Relaxed structures: BeZn3O4

In BeZn3O4, every Zn atom was replaced by Mg, Ca or Cd. Each began in the structure of BeZn3O4, and the atoms and the lattice relaxed within its symmetry.

BeZn3O4 (I-42m), relaxed in r2SCAN (our DFT code):
{"group": "I-42m", "cell": {"a": 4.375, "c": 8.617}, "sites": [["Be", "2b", 0, 0, 0.5], ["O", "8i", 0.2196, 0.2196, 0.6116], ["Zn", "2a", 0, 0, 0], ["Zn", "4d", 0, 0.5, 0.25]]}

BeZn3O4 (I-42m), relaxed in LDA (GPAW):
{"group": "I-42m", "cell": {"a": 4.311, "c": 8.514}, "sites": [["Be", "2b", 0, 0, 0.5], ["O", "8i", 0.2214, 0.2214, 0.6123], ["Zn", "2a", 0, 0, 0], ["Zn", "4d", 0, 0.5, 0.25]]}

BeZn3O4 (I-42m), relaxed in MS-PBEl (VASP):
{"group": "I-42m", "cell": {"a": 4.414, "c": 8.739}, "sites": [["Be", "2b", 0, 0, 0.5], ["O", "8i", 0.2189, 0.2189, 0.6114], ["Zn", "2a", 0, 0, 0], ["Zn", "4d", 0, 0.5, 0.25]]}

BeZn3O4 (I-42m), relaxed in r2SCAN+D3(BJ) (our DFT code):
{"group": "I-42m", "cell": {"a": 4.36, "c": 8.585}, "sites": [["Be", "2b", 0, 0, 0.5], ["O", "8i", 0.2195, 0.2195, 0.6115], ["Zn", "2a", 0, 0, 0], ["Zn", "4d", 0, 0.5, 0.25]]}

BeMg3O4 (I-42m), relaxed in r2SCAN (our DFT code) (doubtful: two programs disagree under PBEsol):
{"group": "I-42m", "cell": {"a": 4.406, "c": 8.588}, "sites": [["Be", "2b", 0, 0, 0.5], ["Mg", "2a", 0, 0, 0], ["Mg", "4d", 0, 0.5, 0.25], ["O", "8i", 0.2222, 0.2222, 0.6138]]}

BeMg3O4 (I-42m), relaxed in LDA (GPAW):
{"group": "I-42m", "cell": {"a": 4.369, "c": 8.52}, "sites": [["Be", "2b", 0, 0, 0.5], ["Mg", "2a", 0, 0, 0], ["Mg", "4d", 0, 0.5, 0.25], ["O", "8i", 0.2224, 0.2224, 0.6138]]}

BeMg3O4 (I-42m), relaxed in MS-PBEl (VASP):
{"group": "I-42m", "cell": {"a": 4.442, "c": 8.664}, "sites": [["Be", "2b", 0, 0, 0.5], ["Mg", "2a", 0, 0, 0], ["Mg", "4d", 0, 0.5, 0.25], ["O", "8i", 0.2221, 0.2221, 0.6139]]}

BeMg3O4 (I-42m), relaxed in r2SCAN+D3(BJ) (our DFT code):
{"group": "I-42m", "cell": {"a": 4.39, "c": 8.549}, "sites": [["Be", "2b", 0, 0, 0.5], ["Mg", "2a", 0, 0, 0], ["Mg", "4d", 0, 0.5, 0.25], ["O", "8i", 0.2221, 0.2221, 0.6137]]}

BeCa3O4 (I-42m), unstable to distortion according to a learned potential, relaxed in PBEsol (our DFT code):
{"group": "I-42m", "cell": {"a": 5.373, "c": 7.097}, "sites": [["Be", "2b", 0, 0, 0.5], ["Ca", "2a", 0, 0, 0], ["Ca", "4d", 0, 0.5, 0.25], ["O", "8i", 0.2096, 0.2096, 0.5961]]}

BeCa3O4 (I-42m), unstable to distortion according to a learned potential, relaxed in LDA (GPAW):
{"group": "I-42m", "cell": {"a": 5.36, "c": 6.862}, "sites": [["Be", "2b", 0, 0, 0.5], ["Ca", "2a", 0, 0, 0], ["Ca", "4d", 0, 0.5, 0.25], ["O", "8i", 0.2106, 0.2106, 0.5935]]}

BeCa3O4 (I-42m), unstable to distortion according to a learned potential, relaxed in MS-PBEl (VASP):
{"group": "I-42m", "cell": {"a": 5.442, "c": 7.399}, "sites": [["Be", "2b", 0, 0, 0.5], ["Ca", "2a", 0, 0, 0], ["Ca", "4d", 0, 0.5, 0.25], ["O", "8i", 0.207, 0.207, 0.5975]]}

BeCa3O4 (I-42m), unstable to distortion according to a learned potential, relaxed in r2SCAN+D3(BJ) (our DFT code):
{"group": "I-42m", "cell": {"a": 5.4, "c": 6.971}, "sites": [["Be", "2b", 0, 0, 0.5], ["Ca", "2a", 0, 0, 0], ["Ca", "4d", 0, 0.5, 0.25], ["O", "8i", 0.2088, 0.2088, 0.5953]]}

BeCd3O4 (I-42m), relaxed in r2SCAN (our DFT code):
{"group": "I-42m", "cell": {"a": 4.772, "c": 9.232}, "sites": [["Be", "2b", 0, 0, 0.5], ["Cd", "2a", 0, 0, 0], ["Cd", "4d", 0, 0.5, 0.25], ["O", "8i", 0.2029, 0.2029, 0.6033]]}

BeCd3O4 (I-42m), relaxed in PBEsol (our DFT code):
{"group": "I-42m", "cell": {"a": 4.751, "c": 9.231}, "sites": [["Be", "2b", 0, 0, 0.5], ["Cd", "2a", 0, 0, 0], ["Cd", "4d", 0, 0.5, 0.25], ["O", "8i", 0.2033, 0.2033, 0.6034]]}

BeCd3O4 (I-42m), relaxed in LDA (GPAW):
{"group": "I-42m", "cell": {"a": 4.693, "c": 9.133}, "sites": [["Be", "2b", 0, 0, 0.5], ["Cd", "2a", 0, 0, 0], ["Cd", "4d", 0, 0.5, 0.25], ["O", "8i", 0.2043, 0.2043, 0.6038]]}

BeCd3O4 (I-42m), relaxed in MS-PBEl (VASP):
{"group": "I-42m", "cell": {"a": 4.822, "c": 9.363}, "sites": [["Be", "2b", 0, 0, 0.5], ["Cd", "2a", 0, 0, 0], ["Cd", "4d", 0, 0.5, 0.25], ["O", "8i", 0.2023, 0.2023, 0.6032]]}

BeCd3O4 (I-42m), relaxed in r2SCAN+D3(BJ) (our DFT code):
{"group": "I-42m", "cell": {"a": 4.757, "c": 9.19}, "sites": [["Be", "2b", 0, 0, 0.5], ["Cd", "2a", 0, 0, 0], ["Cd", "4d", 0, 0.5, 0.25], ["O", "8i", 0.2028, 0.2028, 0.6032]]}

BeCd3O4 (I-42m), held on the lattice of BeZn3O4, relaxed in r2SCAN (our DFT code):
{"group": "I-42m", "cell": {"a": 4.375, "c": 8.617}, "sites": [["Be", "2b", 0, 0, 0.5], ["Cd", "2a", 0, 0, 0], ["Cd", "4d", 0, 0.5, 0.25], ["O", "8i", 0.2003, 0.2003, 0.6014]]}

BeCd3O4 (I-42m), held on the lattice of BeZn3O4, relaxed in LDA (GPAW):
{"group": "I-42m", "cell": {"a": 4.31, "c": 8.514}, "sites": [["Be", "2b", 0, 0, 0.5], ["Cd", "2a", 0, 0, 0], ["Cd", "4d", 0, 0.5, 0.25], ["O", "8i", 0.2015, 0.2015, 0.6019]]}

BeCd3O4 (I-42m), held on the lattice of BeZn3O4, relaxed in MS-PBEl (VASP):
{"group": "I-42m", "cell": {"a": 4.414, "c": 8.739}, "sites": [["Be", "2b", 0, 0, 0.5], ["Cd", "2a", 0, 0, 0], ["Cd", "4d", 0, 0.5, 0.25], ["O", "8i", 0.1997, 0.1997, 0.6013]]}

BeCd3O4 (I-42m), held on the lattice of BeZn3O4, relaxed in r2SCAN+D3(BJ) (our DFT code):
{"group": "I-42m", "cell": {"a": 4.36, "c": 8.585}, "sites": [["Be", "2b", 0, 0, 0.5], ["Cd", "2a", 0, 0, 0], ["Cd", "4d", 0, 0.5, 0.25], ["O", "8i", 0.2001, 0.2001, 0.6013]]}
